Relaxed structures: La2Fe2Al2C

Films of La2Fe2Al2C with (010) faces were cut to different thicknesses. Each has the bulk's composition, and bare surfaces. Indices refer to the conventional cell of the ordered crystal (C2/m). The in-plane lattice was held at the bulk's, and all atoms relaxed.

La2Fe2Al2C (C2/m), relaxed in r2SCAN+rVV10:
{"group": "C2/m", "cell": {"a": 11.139, "b": 4.183, "c": 7.43, "beta": 130.79}, "sites": [["Al", "4i", 0.1766, 0, 0.6028], ["C", "2a", 0, 0, 0], ["Fe", "4i", 0.1865, 0, 0.2907], ["La", "4i", 0.0567, 0.5, 0.8245]]}

The (010) surface of La2Fe2Al2C (C2/m), 4.2 Å film, relaxed in r2SCAN:
14
Lattice="8.5725 0.1323 0 -0.1612 7.4535 0 0 0 15.0919" pbc="T T F"
Al 5.47 0.702 6.232
Al 2.942 6.884 6.232
La 0.482 1.788 6.55
La 7.93 5.797 6.55
C 4.206 3.793 6.831
Fe 5.701 2.965 7.131
Fe 2.71 4.62 7.131
Fe 7.077 0.96 7.961
Fe 1.334 6.626 7.961
C 0 0 8.261
La 3.724 2.004 8.542
La 4.687 5.581 8.542
Al 7.309 3.223 8.86
Al 1.103 4.362 8.86

The (010) surface of La2Fe2Al2C (C2/m), 4.2 Å film, relaxed in PBEsol:
14
Lattice="8.2247 0 0 -0.2684 7.3705 0 0 0 15.0919" pbc="T T F"
Al 5.249 0.668 6.115
Al 2.707 6.702 6.115
La 0.41 1.798 6.603
La 7.546 5.573 6.603
C 3.978 3.685 6.74
Fe 5.473 2.883 7.111
Fe 2.483 4.488 7.111
Fe 6.73 0.803 7.981
Fe 1.227 6.568 7.981
C 0 0 8.352
La 3.568 1.888 8.489
La 4.389 5.483 8.489
Al 6.954 3.017 8.977
Al 1.002 4.353 8.977

The (010) surface of La2Fe2Al2C (C2/m), 4.2 Å film, relaxed in r2SCAN+rVV10:
14
Lattice="8.4338 0.0794 0 -0.2042 7.4271 0 0 0 15.0919" pbc="T T F"
Al 5.376 0.698 6.183
Al 2.853 6.809 6.183
La 0.482 1.799 6.541
La 7.748 5.707 6.541
C 4.115 3.753 6.838
Fe 5.613 2.934 7.136
Fe 2.616 4.573 7.136
Fe 6.935 0.899 7.956
Fe 1.294 6.607 7.956
C 0 0 8.254
La 3.633 1.954 8.551
La 4.597 5.552 8.551
Al 7.172 3.135 8.909
Al 1.057 4.372 8.909

The (010) surface of La2Fe2Al2C (C2/m), 6.3 Å film, relaxed in r2SCAN:
21
Lattice="8.5725 0.1323 0 -0.1612 7.4535 0 0 0 17.1839" pbc="T T F"
Al 5.737 0.691 6.532
Al 2.674 6.895 6.532
La 0.41 1.774 6.582
Fe 5.782 3.065 6.639
Fe 2.63 4.521 6.639
La 8.002 5.812 6.582
C 4.206 3.793 6.652
C 0 0 8.592
Fe 7.003 0.957 8.592
La 3.737 2.048 8.592
Al 7.064 3.384 8.592
Al 1.347 4.202 8.592
La 4.675 5.538 8.592
Fe 1.408 6.629 8.592
Fe 5.782 3.065 10.545
C 4.206 3.793 10.532
Fe 2.63 4.521 10.545
La 0.41 1.774 10.602
La 8.002 5.812 10.602
Al 5.737 0.691 10.652
Al 2.674 6.895 10.652

The (010) surface of La2Fe2Al2C (C2/m), 6.3 Å film, relaxed in PBEsol:
21
Lattice="8.2247 0 0 -0.2684 7.3705 0 0 0 17.1839" pbc="T T F"
Al 5.437 0.577 6.519
Al 2.519 6.794 6.519
La 0.394 1.759 6.563
Fe 5.549 2.949 6.615
C 3.978 3.685 6.606
Fe 2.407 4.422 6.615
La 7.563 5.611 6.563
C 0 0 8.592
Fe 6.674 0.837 8.592
La 3.539 1.981 8.592
Al 6.756 3.244 8.592
Al 1.2 4.127 8.592
La 4.417 5.389 8.592
Fe 1.282 6.533 8.592
La 0.394 1.759 10.621
Fe 5.549 2.949 10.569
C 3.978 3.685 10.578
Fe 2.407 4.422 10.569
La 7.563 5.611 10.621
Al 5.437 0.577 10.664
Al 2.519 6.794 10.664

The (010) surface of La2Fe2Al2C (C2/m), 6.3 Å film, relaxed in r2SCAN+rVV10:
21
Lattice="8.4338 0.0794 0 -0.2042 7.4271 0 0 0 17.1839" pbc="T T F"
Al 5.618 0.646 6.518
Al 2.611 6.86 6.518
La 0.398 1.778 6.562
Fe 5.687 3.016 6.627
C 4.115 3.753 6.645
Fe 2.543 4.49 6.627
La 7.832 5.729 6.562
C 0 0 8.592
Fe 6.868 0.904 8.592
La 3.654 2.013 8.592
Al 6.94 3.321 8.592
Al 1.29 4.186 8.592
La 4.576 5.493 8.592
Fe 1.362 6.603 8.592
C 4.115 3.753 10.539
La 0.398 1.778 10.622
Fe 5.687 3.016 10.557
Fe 2.543 4.49 10.557
La 7.832 5.729 10.622
Al 5.618 0.646 10.666
Al 2.611 6.86 10.666

The (010) surface of La2Fe2Al2C (C2/m), 8.4 Å film, relaxed in r2SCAN:
28
Lattice="8.5725 0.1323 0 -0.1612 7.4535 0 0 0 19.2758" pbc="T T F"
Al 5.649 0.664 6.462
Al 2.762 6.922 6.462
La 0.439 1.816 6.642
La 7.972 5.77 6.642
Fe 5.756 3.026 6.694
C 4.206 3.793 6.65
Fe 2.656 4.56 6.694
Fe 6.973 0.879 8.447
Fe 1.438 6.707 8.447
C 0 0 8.496
La 3.771 2.057 8.61
La 4.641 5.529 8.61
Al 6.962 3.297 8.697
Al 1.45 4.288 8.697
Al 5.817 0.628 10.579
Al 2.595 6.958 10.579
La 0.435 1.736 10.665
La 7.976 5.85 10.665
Fe 5.805 3.046 10.829
C 4.206 3.793 10.78
Fe 2.606 4.539 10.829
C 0 0 12.625
Fe 7.022 0.9 12.582
La 3.767 1.977 12.633
La 4.645 5.609 12.633
Fe 1.389 6.686 12.582
Al 7.129 3.262 12.814
Al 1.282 4.324 12.814

The (010) surface of La2Fe2Al2C (C2/m), 8.4 Å film, relaxed in PBEsol:
28
Lattice="8.2247 0 0 -0.2684 7.3705 0 0 0 19.2758" pbc="T T F"
Al 5.377 0.576 6.408
Al 2.579 6.795 6.408
La 0.43 1.807 6.617
C 3.978 3.685 6.564
La 7.526 5.564 6.617
Fe 5.531 2.927 6.734
Fe 2.426 4.444 6.734
Fe 6.653 0.776 8.417
Fe 1.303 6.594 8.417
C 0 0 8.485
La 3.561 2.009 8.578
La 4.395 5.361 8.578
Al 6.718 3.18 8.756
Al 1.238 4.191 8.756
Al 5.485 0.506 10.52
Al 2.471 6.865 10.52
La 0.417 1.676 10.698
La 7.539 5.695 10.698
C 3.978 3.685 10.79
Fe 5.55 2.909 10.859
Fe 2.406 4.462 10.859
Fe 6.672 0.759 12.542
Fe 1.284 6.612 12.542
C 0 0 12.712
La 3.548 1.879 12.658
La 4.408 5.492 12.658
Al 6.825 3.11 12.868
Al 1.131 4.261 12.868

The (010) surface of La2Fe2Al2C (C2/m), 8.4 Å film, relaxed in r2SCAN+rVV10:
28
Lattice="8.4338 0.0794 0 -0.2042 7.4271 0 0 0 19.2758" pbc="T T F"
Al 5.546 0.628 6.448
Al 2.684 6.878 6.448
La 0.431 1.816 6.607
C 4.115 3.753 6.641
La 7.799 5.691 6.607
Fe 5.667 2.987 6.689
Fe 2.563 4.519 6.689
Fe 6.842 0.84 8.45
Fe 1.387 6.666 8.45
C 0 0 8.487
La 3.682 2.03 8.612
La 4.548 5.476 8.612
Al 6.864 3.25 8.699
Al 1.366 4.257 8.699
Al 5.685 0.583 10.577
Al 2.545 6.924 10.577
La 0.433 1.723 10.663
La 7.797 5.783 10.663
Fe 5.706 2.993 10.826
C 4.115 3.753 10.789
Fe 2.523 4.514 10.826
C 0 0 12.635
Fe 6.882 0.845 12.586
Fe 1.348 6.661 12.586
La 3.684 1.938 12.669
La 4.545 5.569 12.669
Al 7.003 3.205 12.827
Al 1.227 4.302 12.827

The (010) surface of La2Fe2Al2C (C2/m), 10.5 Å film, relaxed in r2SCAN:
35
Lattice="8.5725 0.1323 0 -0.1612 7.4535 0 0 0 21.3677" pbc="T T F"
Al 5.652 0.675 6.504
Al 2.759 6.911 6.504
La 0.448 1.786 6.618
La 7.963 5.8 6.618
Fe 5.759 3.036 6.697
C 4.206 3.793 6.677
Fe 2.652 4.55 6.697
C 0 0 8.507
Fe 6.995 0.922 8.483
Fe 1.416 6.664 8.483
La 3.767 2.044 8.643
Al 7.038 3.34 8.649
Al 1.373 4.246 8.649
La 4.645 5.542 8.643
Al 5.888 0.692 10.684
La 0.425 1.713 10.684
Fe 5.835 3.087 10.684
C 4.206 3.793 10.684
Fe 2.577 4.499 10.684
La 7.987 5.873 10.684
Al 2.523 6.894 10.684
La 3.767 2.044 12.725
Al 7.038 3.34 12.719
Al 1.373 4.246 12.719
La 4.645 5.542 12.725
C 0 0 12.861
Fe 6.995 0.922 12.884
Fe 1.416 6.664 12.884
Fe 5.759 3.036 14.671
C 4.206 3.793 14.69
Fe 2.652 4.55 14.671
La 0.448 1.786 14.75
La 7.963 5.8 14.75
Al 5.652 0.675 14.864
Al 2.759 6.911 14.864

The (010) surface of La2Fe2Al2C (C2/m), 10.5 Å film, relaxed in PBEsol:
35
Lattice="8.2247 0 0 -0.2684 7.3705 0 0 0 21.3677" pbc="T T F"
Al 5.397 0.579 6.473
Al 2.559 6.791 6.473
La 0.429 1.779 6.583
C 3.978 3.685 6.603
La 7.527 5.592 6.583
Fe 5.537 2.936 6.697
Fe 2.419 4.435 6.697
C 0 0 8.49
Fe 6.66 0.806 8.5
Fe 1.296 6.564 8.5
La 3.553 1.982 8.609
La 4.403 5.388 8.609
Al 6.762 3.21 8.675
Al 1.195 4.16 8.675
Al 5.522 0.54 10.684
La 0.418 1.652 10.684
Fe 5.569 2.927 10.684
C 3.978 3.685 10.684
Fe 2.387 4.443 10.684
La 7.538 5.719 10.684
Al 2.434 6.83 10.684
Al 6.762 3.21 12.692
Al 1.195 4.16 12.692
La 3.553 1.982 12.759
La 4.403 5.388 12.759
C 0 0 12.877
Fe 6.66 0.806 12.868
Fe 1.296 6.564 12.868
Fe 5.537 2.936 14.671
Fe 2.419 4.435 14.671
La 0.429 1.779 14.785
C 3.978 3.685 14.765
La 7.527 5.592 14.785
Al 5.397 0.579 14.895
Al 2.559 6.791 14.895

The (010) surface of La2Fe2Al2C (C2/m), 10.5 Å film, relaxed in r2SCAN+rVV10:
35
Lattice="8.4338 0.0794 0 -0.2042 7.4271 0 0 0 21.3677" pbc="T T F"
Al 5.552 0.64 6.483
Al 2.678 6.867 6.483
La 0.438 1.789 6.583
La 7.792 5.718 6.583
Fe 5.671 2.999 6.684
C 4.115 3.753 6.66
Fe 2.558 4.508 6.684
C 0 0 8.494
Fe 6.86 0.876 8.487
Fe 1.37 6.63 8.487
La 3.677 2.012 8.634
Al 6.926 3.286 8.649
Al 1.303 4.22 8.649
La 4.553 5.495 8.634
Al 5.745 0.638 10.684
La 0.419 1.694 10.684
Fe 5.733 3.03 10.684
C 4.115 3.753 10.684
Fe 2.496 4.477 10.684
La 7.811 5.813 10.684
Al 2.484 6.868 10.684
La 3.677 2.012 12.734
Al 6.926 3.286 12.719
Al 1.303 4.22 12.719
La 4.553 5.495 12.734
C 0 0 12.874
Fe 6.86 0.876 12.881
Fe 1.37 6.63 12.881
Fe 5.671 2.999 14.684
C 4.115 3.753 14.708
Fe 2.558 4.508 14.684
La 0.438 1.789 14.784
La 7.792 5.718 14.784
Al 5.552 0.64 14.884
Al 2.678 6.867 14.884
